Computed properties of Cd2Zn3Se4Te (R3m)

Cd2Zn3Se4Te was built from Mg2Zn3Se4Te (R3m; itself made from ZnSe by substitution) by replacing Mg by Cd.

How was it computed?
The geometry is from r2SCAN (our DFT code, 500 eV cutoff) under symmetry constraints. Single-point runs followed with the hybrid HSE06 (VASP). Values from PBEsol (our DFT code) follow a separate relaxation.

Computing times, on virtual CPUs of a shared AMD EPYC server
Method | k-points | One run
r2SCAN (our DFT code) | 7×7×7 | 4.1 min on 1 CPU
PBEsol (our DFT code) | 7×7×7 | 2.4 min on 1 CPU
TASK (VASP) | 7×7×7 | not given
r2SCANh (VASP) | 4×4×4 | not given
HSE06 (VASP) | 4×4×4 | not given
One run is the wall time to compute the 10-atom cell from scratch, at fixed geometry with those k-points, plus any analysis of its bands, orbitals and charges, which differs between methods.

Spin-orbit coupling is left out of the properties listed below, though the crystal holds Te.

Where are the atoms?
data_Cd2Zn3Se4Te
_symmetry_space_group_name_H-M 'R3m'
_symmetry_Int_Tables_number 160
_cell_length_a 4.178
_cell_length_b 4.178
_cell_length_c 51.98
_cell_angle_alpha 90
_cell_angle_beta 90
_cell_angle_gamma 120
loop_
_atom_site_label
_atom_site_fract_x
_atom_site_fract_y
_atom_site_fract_z
Cd1 0 0 0.1927
Cd2 0 0 0.6053
Zn1 0 0 0.0053
Zn2 0 0 0.3999
Zn3 0 0 0.7946
Se1 0 0 0.3528
Se2 0 0 0.7475
Se3 0 0 0.1422
Se4 0 0 0.9583
Te1 0 0 0.5514

What does the calculation predict?
Property | r2SCAN | HSE06 | PBEsol
Band gap (eV) | 0.32 | 0.75 | 0.00
Formation energy (eV/atom) | −0.715 | n/a | −0.539
Volume per atom (Å³) | 26.20 | n/a | 25.63
Harmonic-mean electron mass (m_e) | 0.095 | n/a | n/a
Harmonic-mean hole mass (m_e) | 0.28 | n/a | n/a

In r2SCAN the valence edge is mainly Te p; the conduction edge is mainly Zn s, Se s and Cd s. TASK in the program VASP disagrees on the band gap, giving 1.16 eV. mBJ in the program VASP has no result, as it failed a test of convergence.

What is known of its stability?
At 0 K, r2SCAN finds no imaginary vibration at the zone centre.